Crystal record: ZnCdHg2S3Se (Pm)

This crystal was modelled from Cd2Hg2S3Se (Pm; itself made from CdS by substitution) by replacing 50% of the Cd by Zn in an ordered pattern.

The geometry is from PBEsol (Quantum ESPRESSO, 45 Ry cutoff) under symmetry constraints. Values from the hybrid HSE06 (VASP) and the machine-learned potential SevenNet-l3i5 follow a separate relaxation.

Computing times, on virtual CPUs of a shared Intel Xeon server
Method | k-points | One run
PBEsol (Quantum ESPRESSO) | 5×6×3 | 2.4 min on 4 CPUs
r2SCAN (VASP) | 5×6×3 | not given
mBEEF (VASP) | 5×6×3 | not given
Hartree-Fock (VASP) | 3×4×2 | not given
HSE06 (VASP) | 3×4×2 | not given
SevenNet-l3i5 | n/a | under 1 s on 1 CPU
One run is the wall time to compute the 8-atom cell from scratch, at fixed geometry with those k-points, plus any analysis of its bands, orbitals and charges, which differs between methods. Semilocal runs correct the energies, forces and stresses of HSE06 (VASP) for a coarse k-mesh, and a single run's time leaves them out.

Spin-orbit coupling is left out of the properties listed below, though the crystal holds Hg. The formation energy's elemental references include the S8 molecule. The HSE06 k-mesh is coarse, which can put its gap about 0.1 eV off.

The crystal is monoclinic (Pm). Its primitive cell in POSCAR format:
ZnCdHg2S3Se
1.0
-0.0039 5.8237 0
0 0 4.0724
8.2131 -0.0022 0
S Se Zn Cd Hg
3 1 1 1 2
Direct
0.7614 0 0.7676
0.2643 0.5 0.5059
0.2148 0.5 0.9913
0.7669 0 0.2359
0.0055 0 0.9913
0.5059 0.5 0.7608
0.0026 0 0.5097
0.4784 0.5 0.2375

Property | Method and value
Band gap (eV) | PBEsol gives 0.00, HSE06 gives 1.04
Formation energy (eV/atom) | PBEsol gives −0.427, HSE06 gives −0.527, SevenNet-l3i5 gives −0.423
Volume per atom (Å³) | PBEsol gives 24.35, HSE06 gives 25.04, SevenNet-l3i5 gives 25.87
Bulk modulus (GPa) | PBEsol gives 61, SevenNet-l3i5 gives 52
Harmonic-mean electron mass (m_e) | HSE06 gives 0.106
Shear modulus (GPa) | PBEsol gives 18, SevenNet-l3i5 gives 16

It has no band gap in PBEsol. Hartree-Fock typically makes a semiconductor's gap 5.9 eV too wide. Hartree-Fock in the program VASP disagrees on the band gap, giving 7.24 eV.

At 0 K, PBEsol finds no imaginary vibration at the zone centre. Its PBEsol energy of mixing from Cd2Hg2S3Se and Zn2Hg2S3Se in the Pm structure is +4 meV/atom.